Relaxed structures: ZnO

Biaxial strain was applied to ZnO in the (0001) plane. Positive strain is tensile. The atoms and the rest of the lattice relaxed, so that the only stress is the imposed one.

ZnO (P63mc), -1% biaxial strain in the (0001) plane, relaxed in PBEsol (Quantum ESPRESSO):
{"group": "P6_3mc", "cell": {"a": 3.199, "c": 5.269}, "sites": [["O", "2b", "1/3", "2/3", 0.377], ["Zn", "2b", "1/3", "2/3", 0.0033]]}

ZnO (P63mc), -1% biaxial strain in the (0001) plane, relaxed in AM05 (VASP):
{"group": "P6_3mc", "cell": {"a": 3.209, "c": 5.283}, "sites": [["O", "2b", "1/3", "2/3", 0.3772], ["Zn", "2b", "1/3", "2/3", 0.0032]]}

ZnO (P63mc), -1% biaxial strain in the (0001) plane, relaxed in r2SCAN (VASP):
{"group": "P6_3mc", "cell": {"a": 3.211, "c": 5.275}, "sites": [["O", "2b", "1/3", "2/3", 0.3774], ["Zn", "2b", "1/3", "2/3", 0.0029]]}

ZnO (P63mc), -1% biaxial strain in the (0001) plane, relaxed in PBE (CP2K):
{"group": "P6_3mc", "cell": {"a": 3.26, "c": 5.364}, "sites": [["O", "2b", "1/3", "2/3", 0.3775], ["Zn", "2b", "1/3", "2/3", 0.0028]]}

ZnO (P63mc), +1% biaxial strain in the (0001) plane, relaxed in PBEsol (Quantum ESPRESSO):
{"group": "P6_3mc", "cell": {"a": 3.264, "c": 5.161}, "sites": [["O", "2b", "1/3", "2/3", 0.3823], ["Zn", "2b", "1/3", "2/3", 0.998]]}

ZnO (P63mc), +1% biaxial strain in the (0001) plane, relaxed in AM05 (VASP):
{"group": "P6_3mc", "cell": {"a": 3.274, "c": 5.18}, "sites": [["O", "2b", "1/3", "2/3", 0.3823], ["Zn", "2b", "1/3", "2/3", 0.9981]]}

ZnO (P63mc), +1% biaxial strain in the (0001) plane, relaxed in r2SCAN (VASP):
{"group": "P6_3mc", "cell": {"a": 3.276, "c": 5.172}, "sites": [["O", "2b", "1/3", "2/3", 0.3827], ["Zn", "2b", "1/3", "2/3", 0.9976]]}

ZnO (P63mc), +1% biaxial strain in the (0001) plane, relaxed in PBE (CP2K):
{"group": "P6_3mc", "cell": {"a": 3.326, "c": 5.271}, "sites": [["O", "2b", "1/3", "2/3", 0.3816], ["Zn", "2b", "1/3", "2/3", 0.9987]]}

ZnO (P63mc), +2% biaxial strain in the (0001) plane, relaxed in PBEsol (Quantum ESPRESSO):
{"group": "P6_3mc", "cell": {"a": 3.296, "c": 5.104}, "sites": [["O", "2b", "1/3", "2/3", 0.3851], ["Zn", "2b", "1/3", "2/3", 0.9952]]}

ZnO (P63mc), +2% biaxial strain in the (0001) plane, relaxed in AM05 (VASP):
{"group": "P6_3mc", "cell": {"a": 3.307, "c": 5.126}, "sites": [["O", "2b", "1/3", "2/3", 0.3849], ["Zn", "2b", "1/3", "2/3", 0.9955]]}

ZnO (P63mc), +2% biaxial strain in the (0001) plane, relaxed in r2SCAN (VASP):
{"group": "P6_3mc", "cell": {"a": 3.308, "c": 5.11}, "sites": [["O", "2b", "1/3", "2/3", 0.3856], ["Zn", "2b", "1/3", "2/3", 0.9947]]}

ZnO (P63mc), +2% biaxial strain in the (0001) plane, relaxed in PBE (CP2K):
{"group": "P6_3mc", "cell": {"a": 3.359, "c": 5.219}, "sites": [["O", "2b", "1/3", "2/3", 0.3839], ["Zn", "2b", "1/3", "2/3", 0.9964]]}

ZnO (P63mc), +2% biaxial strain in the (0001) plane, other dimensions held, relaxed in PBEsol (Quantum ESPRESSO):
{"group": "P6_3mc", "cell": {"a": 3.296, "c": 5.216}, "sites": [["O", "2b", "1/3", "2/3", 0.382], ["Zn", "2b", "1/3", "2/3", 0.9983]]}

ZnO (P63mc), +2% biaxial strain in the (0001) plane, other dimensions held, relaxed in AM05 (VASP):
{"group": "P6_3mc", "cell": {"a": 3.307, "c": 5.232}, "sites": [["O", "2b", "1/3", "2/3", 0.382], ["Zn", "2b", "1/3", "2/3", 0.9983]]}

ZnO (P63mc), +2% biaxial strain in the (0001) plane, other dimensions held, relaxed in r2SCAN (VASP):
{"group": "P6_3mc", "cell": {"a": 3.308, "c": 5.221}, "sites": [["O", "2b", "1/3", "2/3", 0.3825], ["Zn", "2b", "1/3", "2/3", 0.9978]]}

ZnO (P63mc), +2% biaxial strain in the (0001) plane, other dimensions held, relaxed in PBE (CP2K):
{"group": "P6_3mc", "cell": {"a": 3.359, "c": 5.316}, "sites": [["O", "2b", "1/3", "2/3", 0.3815], ["Zn", "2b", "1/3", "2/3", 0.9988]]}
